Relaxed structures: VMnFeAl

In VMnFeAl, one Al atom in 8 was replaced by Ge or Sn. All runs used one cell of 32 atoms, in which the atoms and the lattice relaxed.

Ge substituting for Al in VMnFeAl (F-43m), 1 in 8, spin-polarized, relaxed in PBEsol:
{"group": "F-43m", "cell": {"a": 11.361}, "sites": [["Al", "4c", 0.25, 0.25, 0.25], ["Al", "24f", 0, 0, 0.2502], ["Fe", "16e", 0.125, 0.125, 0.375], ["Fe", "16e", 0.1251, 0.1251, 0.8749], ["Ge", "4d", 0.25, 0.25, 0.75], ["Mn", "16e", 0.125, 0.125, 0.125], ["Mn", "16e", 0.1253, 0.1253, 0.6253], ["V", "4a", 0, 0, 0], ["V", "4b", 0, 0, 0.5], ["V", "24g", 0.0005, 0.25, 0.25]]}

Sn substituting for Al in VMnFeAl (F-43m), 1 in 8, spin-polarized, relaxed in PBEsol:
{"group": "F-43m", "cell": {"a": 11.43}, "sites": [["Al", "4c", 0.25, 0.25, 0.25], ["Al", "24f", 0, 0, 0.25], ["Fe", "16e", 0.1218, 0.1218, 0.8782], ["Fe", "16e", 0.1255, 0.1255, 0.3745], ["Mn", "16e", 0.122, 0.122, 0.622], ["Mn", "16e", 0.1255, 0.1255, 0.1255], ["Sn", "4d", 0.25, 0.25, 0.75], ["V", "4a", 0, 0, 0], ["V", "4b", 0, 0, 0.5], ["V", "24g", 0.0029, 0.25, 0.25]]}

Sn substituting for Al in VMnFeAl (F-43m), 1 in 8, spin-polarized, relaxed in r2SCAN (doubtful):
{"group": "F-43m", "cell": {"a": 11.556}, "sites": [["Al", "4c", 0.25, 0.25, 0.25], ["Al", "24f", 0, 0, 0.2481], ["Fe", "16e", 0.1218, 0.1218, 0.8782], ["Fe", "16e", 0.1251, 0.1251, 0.3749], ["Mn", "16e", 0.1211, 0.1211, 0.6211], ["Mn", "16e", 0.1267, 0.1267, 0.1267], ["Sn", "4d", 0.25, 0.25, 0.75], ["V", "4a", 0, 0, 0], ["V", "4b", 0, 0, 0.5], ["V", "24g", 0.003, 0.25, 0.25]]}
